Na3Gd3GaAs4 (P63mc)

The starting structure is that of Na3Sr3GaAs4 (P63mc), with Sr replaced by Gd.

VASP relaxed the atoms and the lattice in PBE+U, with PBE PAW potentials (Na_pv, Ga_d, As, Gd), a 520 eV cutoff, Gaussian smearing of 0.1 eV, U = 6 eV on Gd f and 3×3×4 k-points along the computed cell's own vectors. The spins are collinear and spin–orbit coupling is left out, so no moment has an orbital part. An atom's moment is the part within a sphere round it, so the atoms' moments needn't add up to the cell's. In a test, a search of spin orders like the one below ended with antiparallel spins for three in four known antiferromagnets, and with parallel ones for seven in eight ferromagnets.

Computing times, on virtual CPUs of a shared Intel Xeon server
Method | k-points | Work | Runs | Total CPU time
PBE+U (VASP) | 3×3×4 | 1 cell of 22 atoms, relaxed | 5 | 16 h
A total includes any relaxation, mostly from another method's geometry, and further runs for band edges, spin states, other properties or references, whose cells and meshes can differ.

The PBE+U formation energy is against the pure elements, each relaxed by the same method, and has no fitted corrections. In a test on known compounds, such values lay typically 0.05 eV per atom from measured enthalpies, and over 0.18 in one case of ten. It doesn't show whether the crystal is stable against other compounds.

Net spin moment of the 22-atom cell: PBE+U gives 45.28 μB
Formation energy: PBE+U gives −0.731 eV/atom
Volume: PBE+U gives 24.90 Å³ per atom

In PBE+U the state given has parallel spins, and no gap or one of under 0.1 eV. Its spins started with sizes of 7 μB on Gd. The crystal was first relaxed from a start with parallel spins, and two other patterns of signs were then tried at that geometry. The first state is the one given. The nearest other had antiparallel spins that don't cancel, with a net moment of 14.86 μB for this cell, and lay 11 meV per atom of Gd above it. An order that wasn't tried may lie lower. The relaxation kept the symmetry of the atoms and their starting spins. Any distortions of under 0.02 Å were then averaged out.

The crystal is hexagonal (P63mc). Its 22-atom cell in JSON:
{"lattice_angstrom": [[9.5064, 0.0, 0.0], [-4.7532, 8.2328, 0.0], [0.0, 0.0, 7.0001]], "species": ["Na", "Na", "Na", "Na", "Na", "Na", "Ga", "Ga", "As", "As", "As", "As", "As", "As", "As", "As", "Gd", "Gd", "Gd", "Gd", "Gd", "Gd"], "fractional": [[0.8669, 0.7338, 0.6804], [0.1331, 0.8669, 0.1804], [0.7338, 0.8669, 0.1804], [0.8669, 0.1331, 0.6804], [0.1331, 0.2662, 0.1804], [0.2662, 0.1331, 0.6804], [0.3333, 0.6667, 0.8685], [0.6667, 0.3333, 0.3685], [0.1889, 0.3778, 0.7647], [0.3778, 0.1889, 0.2647], [0.6222, 0.8111, 0.7647], [0.3333, 0.6667, 0.2393], [0.8111, 0.1889, 0.2647], [0.6667, 0.3333, 0.7393], [0.8111, 0.6222, 0.2647], [0.1889, 0.8111, 0.7647], [0.4745, 0.5255, 0.496], [0.051, 0.5255, 0.496], [0.949, 0.4745, 0.996], [0.5255, 0.4745, 0.996], [0.4745, 0.949, 0.496], [0.5255, 0.051, 0.996]]}

Spin moments in μB, in the same order of atoms:
PBE+U: 0.00 0.00 0.00 0.00 0.00 0.00 0.00 0.00 −0.04 −0.04 −0.04 −0.07 −0.04 −0.07 −0.04 −0.04 7.06 7.06 7.06 7.06 7.06 7.06